Relaxed structures: Ba2Zn2SiSn

In Ba2Zn2SiSn, one Ba atom in 8 was replaced by K, Sr or Eu. All runs used one cell of 24 atoms, in which the atoms and the lattice relaxed.

Ba2Zn2SiSn (P-6m2), relaxed in PBEsol:
{"group": "P-6m2", "cell": {"a": 4.473, "c": 9.786}, "sites": [["Ba", "2i", "2/3", "1/3", 0.2373], ["Si", "1c", "1/3", "2/3", 0], ["Sn", "1b", 0, 0, 0.5], ["Zn", "1a", 0, 0, 0], ["Zn", "1d", "1/3", "2/3", 0.5]]}

K substituting for Ba in Ba2Zn2SiSn (P-6m2), 1 in 8, relaxed in PBEsol:
{"group": "P3m1", "cell": {"a": 8.941, "c": 9.801}, "sites": [["Ba", "1a", 0, 0, 0.7653], ["Ba", "3d", 0.0016, 0.5008, 0.7632], ["Ba", "3d", 0.5004, 0.0008, 0.237], ["K", "1a", 0, 0, 0.2408], ["Si", "1b", "1/3", "2/3", 0.0069], ["Si", "3d", 0.3353, 0.1677, 0.9922], ["Sn", "1c", "2/3", "1/3", 0.4986], ["Sn", "3d", 0.1668, 0.3337, 0.5011], ["Zn", "1b", "1/3", "2/3", 0.5029], ["Zn", "1c", "2/3", "1/3", 0.9952], ["Zn", "3d", 0.1647, 0.3295, 0.0013], ["Zn", "3d", 0.3324, 0.1662, 0.5019]]}

K substituting for Ba in Ba2Zn2SiSn (P-6m2), 1 in 8, relaxed in r2SCAN:
{"group": "P3m1", "cell": {"a": 9.022, "c": 10.002}, "sites": [["Ba", "1a", 0, 0, 0.7645], ["Ba", "3d", 0.0013, 0.5006, 0.7635], ["Ba", "3d", 0.5001, 0.0002, 0.2368], ["K", "1a", 0, 0, 0.2409], ["Si", "1b", "1/3", "2/3", 0.0059], ["Si", "3d", 0.3349, 0.1674, 0.9936], ["Sn", "1c", "2/3", "1/3", 0.4982], ["Sn", "3d", 0.1669, 0.3338, 0.5017], ["Zn", "1b", "1/3", "2/3", 0.5031], ["Zn", "1c", "2/3", "1/3", 0.9957], ["Zn", "3d", 0.1643, 0.3286, 0.0015], ["Zn", "3d", 0.3321, 0.1661, 0.5001]]}

Sr substituting for Ba in Ba2Zn2SiSn (P-6m2), 1 in 8, relaxed in PBEsol:
{"group": "P3m1", "cell": {"a": 8.93, "c": 9.699}, "sites": [["Ba", "1a", 0, 0, 0.7625], ["Ba", "3d", 0.001, 0.5005, 0.7628], ["Ba", "3d", 0.5002, 0.0005, 0.2373], ["Si", "1b", "1/3", "2/3", 0.0007], ["Si", "3d", 0.3306, 0.1653, 0.0026], ["Sn", "1c", "2/3", "1/3", 0.5016], ["Sn", "3d", 0.1659, 0.3319, 0.4957], ["Sr", "1a", 0, 0, 0.2374], ["Zn", "1b", "1/3", "2/3", 0.4974], ["Zn", "1c", "2/3", "1/3", 0.0013], ["Zn", "3d", 0.1654, 0.3309, 0.0028], ["Zn", "3d", 0.333, 0.1665, 0.4983]]}

Sr substituting for Ba in Ba2Zn2SiSn (P-6m2), 1 in 8, relaxed in r2SCAN:
{"group": "P3m1", "cell": {"a": 9.033, "c": 9.853}, "sites": [["Ba", "1a", 0, 0, 0.7604], ["Ba", "3d", 0.0008, 0.5004, 0.7611], ["Ba", "3d", 0.5001, 0.0001, 0.2391], ["Si", "1b", "1/3", "2/3", 0], ["Si", "3d", 0.3302, 0.1651, 0.003], ["Sn", "1c", "2/3", "1/3", 0.5011], ["Sn", "3d", 0.1659, 0.3317, 0.4962], ["Sr", "1a", 0, 0, 0.2395], ["Zn", "1b", "1/3", "2/3", 0.4969], ["Zn", "1c", "2/3", "1/3", 0.0022], ["Zn", "3d", 0.1652, 0.3305, 0.0029], ["Zn", "3d", 0.3329, 0.1664, 0.4978]]}

Eu substituting for Ba in Ba2Zn2SiSn (P-6m2), 1 in 8, spin-polarized, relaxed in PBEsol:
{"group": "P3m1", "cell": {"a": 8.924, "c": 9.624}, "sites": [["Ba", "1a", 0, 0, 0.7612], ["Ba", "3d", 0.0017, 0.5008, 0.7628], ["Ba", "3d", 0.5006, 0.0011, 0.2375], ["Eu", "1a", 0, 0, 0.2354], ["Si", "1b", "1/3", "2/3", 0.0003], ["Si", "3d", 0.3276, 0.1638, 0.0069], ["Sn", "1c", "2/3", "1/3", 0.5059], ["Sn", "3d", 0.1652, 0.3305, 0.4918], ["Zn", "1b", "1/3", "2/3", 0.4935], ["Zn", "1c", "2/3", "1/3", 0.0035], ["Zn", "3d", 0.1649, 0.3298, 0.0061], ["Zn", "3d", 0.333, 0.1665, 0.4949]]}

Eu substituting for Ba in Ba2Zn2SiSn (P-6m2), 1 in 8, spin-polarized, relaxed in r2SCAN:
{"group": "P3m1", "cell": {"a": 9.023, "c": 9.811}, "sites": [["Ba", "1a", 0, 0, 0.76], ["Ba", "3d", 0.0013, 0.5007, 0.7612], ["Ba", "3d", 0.5002, 0.0004, 0.239], ["Eu", "1a", 0, 0, 0.2382], ["Si", "1b", "1/3", "2/3", 0.9995], ["Si", "3d", 0.3283, 0.1642, 0.0056], ["Sn", "1c", "2/3", "1/3", 0.5043], ["Sn", "3d", 0.1654, 0.3307, 0.4933], ["Zn", "1b", "1/3", "2/3", 0.4947], ["Zn", "1c", "2/3", "1/3", 0.0039], ["Zn", "3d", 0.1648, 0.3296, 0.005], ["Zn", "3d", 0.3329, 0.1664, 0.4957]]}
